Relaxed structures: ScHfCoZn

The amount of Zr in ScHfCoZn was varied, by putting it in place of one Hf atom in cells of 32 and 16 atoms. In each cell the atoms and the lattice relaxed.

ScHfCoZn (P4mm), spin-polarized, relaxed in PBEsol:
{"group": "P4mm", "cell": {"a": 3.17, "c": 6.509}, "sites": [["Co", "1b", 0.5, 0.5, 0.2531], ["Hf", "1a", 0, 0, 0.4669], ["Sc", "1a", 0, 0, 0.0009], ["Zn", "1b", 0.5, 0.5, 0.7337]]}

Zr substituting for Hf in ScHfCoZn (P4mm), 12.5% Zr, spin-polarized, relaxed in PBEsol:
{"group": "I4mm", "cell": {"a": 8.975, "c": 13.008}, "sites": [["Co", "8d", 0, 0.2488, 0.6267], ["Co", "8d", 0, 0.2527, 0.1265], ["Hf", "2a", 0, 0, 0.7332], ["Hf", "4b", 0, 0.5, 0.2333], ["Hf", "8c", 0.2498, 0.2498, 0.7328], ["Sc", "2a", 0, 0, 0.0002], ["Sc", "2a", 0, 0, 0.5006], ["Sc", "4b", 0, 0.5, 0.0012], ["Sc", "8c", 0.2499, 0.2499, 0.0005], ["Zn", "8d", 0, 0.2506, 0.8668], ["Zn", "8d", 0, 0.2511, 0.3672], ["Zr", "2a", 0, 0, 0.2332]]}

Zr substituting for Hf in ScHfCoZn (P4mm), 12.5% Zr, spin-polarized, relaxed in r2SCAN (doubtful):
{"group": "I4mm", "cell": {"a": 9.129, "c": 13.108}, "sites": [["Co", "8d", 0, 0.2497, 0.6256], ["Co", "8d", 0, 0.2515, 0.125], ["Hf", "2a", 0, 0, 0.7357], ["Hf", "4b", 0, 0.5, 0.2357], ["Hf", "8c", 0.2495, 0.2495, 0.7356], ["Sc", "2a", 0, 0, 0.4993], ["Sc", "2a", 0, 0, 0.9989], ["Sc", "4b", 0, 0.5, 0.4999], ["Sc", "8c", 0.2499, 0.2499, 0.4992], ["Zn", "8d", 0, 0.2508, 0.8667], ["Zn", "8d", 0, 0.2519, 0.367], ["Zr", "2a", 0, 0, 0.2369]]}

Zr substituting for Hf in ScHfCoZn (P4mm), 25% Zr, spin-polarized, relaxed in PBEsol:
{"group": "I4mm", "cell": {"a": 6.343, "c": 13.046}, "sites": [["Co", "8c", 0.2486, 0.2486, 0.6257], ["Hf", "2a", 0, 0, 0.7323], ["Hf", "4b", 0, 0.5, 0.2328], ["Sc", "2a", 0, 0, 0.0026], ["Sc", "2a", 0, 0, 0.5], ["Sc", "4b", 0, 0.5, 0.0005], ["Zn", "8c", 0.2466, 0.2466, 0.8675], ["Zr", "2a", 0, 0, 0.235]]}

Zr substituting for Hf in ScHfCoZn (P4mm), 25% Zr, spin-polarized, relaxed in r2SCAN (doubtful):
{"group": "I4mm", "cell": {"a": 6.448, "c": 13.168}, "sites": [["Co", "8c", 0.2487, 0.2487, 0.6246], ["Hf", "2a", 0, 0, 0.7343], ["Hf", "4b", 0, 0.5, 0.2352], ["Sc", "2a", 0, 0, 0.0014], ["Sc", "2a", 0, 0, 0.4985], ["Sc", "4b", 0, 0.5, 0.4993], ["Zn", "8c", 0.2458, 0.2458, 0.8674], ["Zr", "2a", 0, 0, 0.2378]]}

Zr substituting for Hf in ScHfCoZn (P4mm), 25% Zr, spin-polarized, relaxed in HSEsol (doubtful):
{"group": "I4mm", "cell": {"a": 6.453, "c": 13.08}, "sites": [["Co", "8c", 0.2489, 0.2489, 0.6229], ["Hf", "2a", 0, 0, 0.735], ["Hf", "4b", 0, 0.5, 0.236], ["Sc", "2a", 0, 0, 0.0022], ["Sc", "2a", 0, 0, 0.4993], ["Sc", "4b", 0, 0.5, 0], ["Zn", "8c", 0.2454, 0.2454, 0.8676], ["Zr", "2a", 0, 0, 0.2385]]}

Zr substituting for Hf in ScHfCoZn (P4mm), 25% Zr, spin-polarized, relaxed in HSE06 (doubtful):
{"group": "I4mm", "cell": {"a": 6.528, "c": 13.24}, "sites": [["Co", "8c", 0.249, 0.249, 0.623], ["Hf", "2a", 0, 0, 0.7351], ["Hf", "4b", 0, 0.5, 0.236], ["Sc", "2a", 0, 0, 0.0021], ["Sc", "2a", 0, 0, 0.4994], ["Sc", "4b", 0, 0.5, 0.0001], ["Zn", "8c", 0.2456, 0.2456, 0.8674], ["Zr", "2a", 0, 0, 0.2385]]}
